Relaxed structures: Ba2CeZrO6

A uniaxial stress strained Ba2CeZrO6 along [110]. Positive strain is tensile. Indices refer to the conventional cell of the ordered crystal (P4/mmm). On the cubic axes of the simpler crystal in which Zr and Ce aren't told apart, [110] is of the type <100>. The atoms and the rest of the lattice relaxed, so that the only stress is the imposed one.

Ba2CeZrO6 (P4/mmm), unstable to distortion according to a learned potential, relaxed in PBEsol (VASP):
{"group": "P4/mmm", "cell": {"a": 6.096, "c": 4.297}, "sites": [["Ba", "2e", 0, 0.5, 0.5], ["Ce", "1a", 0, 0, 0], ["O", "1b", 0, 0, 0.5], ["O", "1d", 0.5, 0.5, 0.5], ["O", "4j", 0.2583, 0.2583, 0], ["Zr", "1c", 0.5, 0.5, 0]]}

Ba2CeZrO6 (P4/mmm), -1.2% uniaxial strain along [110], relaxed in PBEsol (VASP):
{"group": "Cmmm", "cell": {"a": 8.517, "b": 8.647, "c": 4.309}, "sites": [["Ba", "4f", 0.25, 0.25, 0.5], ["Ce", "2a", 0, 0, 0], ["O", "2c", 0, 0.5, 0.5], ["O", "2d", 0, 0, 0.5], ["O", "4g", 0.2423, 0.5, 0], ["O", "4i", 0, 0.2587, 0], ["Zr", "2b", 0, 0.5, 0]]}

Ba2CeZrO6 (P4/mmm), +1.2% uniaxial strain along [110], relaxed in PBEsol (VASP):
{"group": "Cmmm", "cell": {"a": 8.596, "b": 8.724, "c": 4.286}, "sites": [["Ba", "4f", 0.25, 0.25, 0.5], ["Ce", "2a", 0, 0, 0], ["O", "2c", 0, 0.5, 0.5], ["O", "2d", 0, 0, 0.5], ["O", "4g", 0.2421, 0.5, 0], ["O", "4i", 0, 0.2588, 0], ["Zr", "2b", 0, 0.5, 0]]}

Ba2CeZrO6 (P4/mmm), +2.4% uniaxial strain along [110], relaxed in PBEsol (VASP):
{"group": "Cmmm", "cell": {"a": 8.572, "b": 8.828, "c": 4.275}, "sites": [["Ba", "4f", 0.25, 0.25, 0.5], ["Ce", "2a", 0, 0, 0], ["O", "2c", 0, 0.5, 0.5], ["O", "2d", 0, 0, 0.5], ["O", "4g", 0.2425, 0.5, 0], ["O", "4i", 0, 0.2594, 0], ["Zr", "2b", 0, 0.5, 0]]}

Ba2CeZrO6 (P4/mmm), +2.4% uniaxial strain along [110], other dimensions held, relaxed in PBEsol (VASP):
{"group": "Cmmm", "cell": {"a": 8.621, "b": 8.828, "c": 4.297}, "sites": [["Ba", "4f", 0.25, 0.25, 0.5], ["Ce", "2a", 0, 0, 0], ["O", "2c", 0, 0.5, 0.5], ["O", "2d", 0, 0, 0.5], ["O", "4g", 0.2423, 0.5, 0], ["O", "4i", 0, 0.2593, 0], ["Zr", "2b", 0, 0.5, 0]]}
